Relaxed structures: RuPt2CuAl2

One point defect at a time was put into RuPt2CuAl2: Al vacancy (site 2 of 2); Cu-on-Pt antisite; Cu interstitial. The perfect cell has 24 atoms. Its lattice was held, and the atoms relaxed.

A neutral Al vacancy (site 2 of 2) in RuPt2CuAl2 (P-4m2), 24-atom cell, relaxed in r2SCAN:
{"group": "I-4m2", "cell": {"a": 8.139, "c": 12.025}, "sites": [["Al", "2d", 0, 0.5, 0.75], ["Al", "4e", 0, 0, 0.2302], ["Al", "8h", 0.2388, 0.2612, 0.25], ["Cu", "2a", 0, 0, 0], ["Cu", "2b", 0, 0, 0.5], ["Cu", "4f", 0, 0.5, 0.5152], ["Pt", "8i", 0, 0.24, 0.6373], ["Pt", "8i", 0, 0.2573, 0.1186], ["Ru", "8g", 0.2408, 0.2408, 0.5]]}

A neutral Al vacancy (site 2 of 2) in RuPt2CuAl2 (P-4m2), 24-atom cell, relaxed in PBEsol:
{"group": "I-4m2", "cell": {"a": 8.158, "c": 11.861}, "sites": [["Al", "2a", 0, 0, 0], ["Al", "4f", 0, 0.5, 0.0227], ["Al", "8g", 0.2369, 0.2369, 0.5], ["Cu", "2c", 0, 0.5, 0.25], ["Cu", "2d", 0, 0.5, 0.75], ["Cu", "4e", 0, 0, 0.2317], ["Pt", "8i", 0, 0.2404, 0.366], ["Pt", "8i", 0, 0.2616, 0.8881], ["Ru", "8h", 0.2398, 0.2602, 0.75]]}

A neutral Cu-on-Pt antisite in RuPt2CuAl2 (P-4m2), 24-atom cell, relaxed in r2SCAN:
{"group": "Imm2", "cell": {"a": 8.139, "b": 8.139, "c": 12.025}, "sites": [["Al", "4c", 0.2464, 0, 0.504], ["Al", "4c", 0.2497, 0.5, 0.4957], ["Al", "4d", 0, 0.252, 0.9966], ["Al", "4d", 0, 0.2525, 0.5], ["Cu", "2b", 0, 0.5, 0.8796], ["Cu", "4c", 0.2376, 0.5, 0.7574], ["Cu", "4c", 0.2495, 0.5, 0.2465], ["Pt", "2a", 0, 0, 0.3798], ["Pt", "2a", 0, 0, 0.8739], ["Pt", "2b", 0, 0.5, 0.3751], ["Pt", "8e", 0.2492, 0.2452, 0.1208], ["Ru", "4d", 0, 0.2472, 0.2512], ["Ru", "4d", 0, 0.2591, 0.7528]]}

A neutral Cu-on-Pt antisite in RuPt2CuAl2 (P-4m2), 24-atom cell, relaxed in PBEsol:
{"group": "Imm2", "cell": {"a": 8.158, "b": 8.158, "c": 11.861}, "sites": [["Al", "4c", 0.2469, 0.5, 0.5041], ["Al", "4c", 0.2499, 0, 0.4951], ["Al", "4d", 0, 0.2474, 0.5002], ["Al", "4d", 0, 0.2483, 0.9966], ["Cu", "2a", 0, 0, 0.8801], ["Cu", "4c", 0.2371, 0, 0.7581], ["Cu", "4c", 0.2493, 0, 0.246], ["Pt", "2a", 0, 0, 0.3738], ["Pt", "2b", 0, 0.5, 0.379], ["Pt", "2b", 0, 0.5, 0.8724], ["Pt", "8e", 0.2492, 0.2555, 0.1217], ["Ru", "4d", 0, 0.2405, 0.7527], ["Ru", "4d", 0, 0.2529, 0.2511]]}

A neutral Cu interstitial in RuPt2CuAl2 (P-4m2), 24-atom cell, relaxed in r2SCAN:
25
Lattice="8.1395 0 0 0 -8.1395 0 -4.0697 -4.0697 -6.0124" pbc="T T T"
Cu 3.975 -8.23 -5.984
Ru 2.036 -6.168 -5.965
Cu 0.028 -4.078 -6.001
Cu -0.099 -8.26 -5.892
Cu -2.102 -4.412 -4.802
Pt -0.146 -10.303 -4.422
Pt 3.959 -10.306 -4.434
Pt -0.084 -6.115 -4.421
Pt 4.053 -6.122 -4.43
Al 4.007 -8.188 -3.144
Al 1.863 -2.086 -3.06
Al -0.078 -8.198 -3.002
Al 1.946 -6.163 -2.999
Al 4.009 -4.186 -2.986
Al 6.038 -2.133 -3.007
Al 6.086 -6.194 -2.907
Al -0.092 -4.148 -2.848
Pt 2.034 -8.199 -1.568
Pt 5.993 -8.245 -1.597
Pt 2.013 -4.101 -1.539
Pt 5.981 -4.148 -1.464
Ru 3.941 -2.097 -1.536
Cu 8 -8.186 -0.104
Ru 5.996 -6.22 -0.009
Ru 1.865 -6.127 -0.041

A neutral Cu interstitial in RuPt2CuAl2 (P-4m2), 24-atom cell, relaxed in PBEsol:
25
Lattice="8.1577 0 0 0 -8.1577 0 -4.0789 -4.0789 -5.9306" pbc="T T T"
Cu 3.971 -8.259 -5.92
Ru 2.046 -6.193 -5.875
Cu 0.037 -4.08 -5.914
Cu -0.088 -8.29 -5.803
Cu -2.098 -4.412 -4.728
Pt -0.155 -10.329 -4.366
Pt 3.953 -10.32 -4.377
Pt -0.099 -6.131 -4.386
Pt 4.099 -6.138 -4.404
Al 4.014 -8.197 -3.105
Al -0.071 -8.213 -2.956
Al 1.956 -6.176 -2.974
Al 4.002 -4.199 -2.966
Al 1.857 -2.086 -3.01
Al 6.042 -2.14 -2.972
Al 6.108 -6.217 -2.86
Al -0.084 -4.164 -2.802
Pt 6.003 -8.274 -1.566
Pt 2.05 -8.22 -1.532
Pt 5.975 -4.159 -1.452
Pt 2.028 -4.099 -1.502
Ru 3.955 -2.104 -1.479
Cu 8.021 -8.187 -0.106
Ru 5.997 -6.235 -0.005
Ru 1.861 -6.136 -0.036
